PbSnBr4 (P4/nmm)

PbSnBr4 was built from PbSnF4 (P4/nmm) by replacing F by Br.

r2SCAN+rVV10: meta-GGA DFT (our DFT code), gave the structure
HSE06: hybrid DFT (VASP), at the r2SCAN+rVV10 geometry
rVV10: plane-wave DFT (our DFT code), relaxed for itself
TASK: meta-GGA DFT (GPAW), at the r2SCAN+rVV10 geometry

Computing times, on virtual CPUs of a shared Intel Xeon (Granite Rapids) server
Method | k-points | One run
r2SCAN+rVV10 (our DFT code) | 5×5×2 | 64 s on 2 CPUs
r2SCAN+rVV10 (VASP) | 5×5×2 | not given
rVV10 (our DFT code) | 5×5×2 | 87 s on 1 CPU
TASK (GPAW) | 5×5×2 | not given
HSE06 (VASP) | 3×3×1 | not given
One run is the wall time to compute the 12-atom cell from scratch, at fixed geometry with those k-points, plus any analysis of its bands, orbitals and charges, which differs between methods.

A machine-learned potential finds that this structure, once disturbed, distorts and gains at least 110 meV per atom. Spin-orbit coupling is left out of the properties listed below, though the crystal holds Pb. The formation energy's elemental references include the Br2 molecule. In r2SCAN+rVV10, the valence edge lies off the points of symmetry and was only roughly located, which at times puts the hole mass 10% or more off.

Tetragonal, P4/nmm (No. 129, origin choice 1), with a = 5.597 Å, c = 11.603 Å
Br 2c (0, 1/2, 0.3307), 2b (0, 0, 1/2), 4f (0, 0, 0.1613)
Sn 2c (0, 1/2, 0.0966)
Pb 2c (1/2, 0, 0.3724)

Sn has 5 Br at 2.72 to 2.90 Å.

Band gap (eV): r2SCAN+rVV10 gives 1.43, HSE06 gives 1.91, rVV10 gives 1.07, TASK gives 2.29
Formation energy (eV/atom): r2SCAN+rVV10 gives −0.997, rVV10 gives −0.987
Volume per atom (Å³): r2SCAN+rVV10 gives 30.29, rVV10 gives 31.22
Harmonic-mean electron mass (m_e): r2SCAN+rVV10 gives 0.333, rVV10 gives 0.315, TASK gives 0.398
Harmonic-mean hole mass (m_e): r2SCAN+rVV10 gives 1.11, rVV10 gives 1.05, TASK gives 1.17
Highest TO phonon at Γ (cm⁻¹): rVV10 gives 158

In r2SCAN+rVV10 the gap is indirect; the valence edge is mainly Br p; the conduction edge is mainly Pb p and Sn p.

At 0 K, rVV10 finds it unstable, with imaginary vibration at the zone centre (down to 41i cm⁻¹).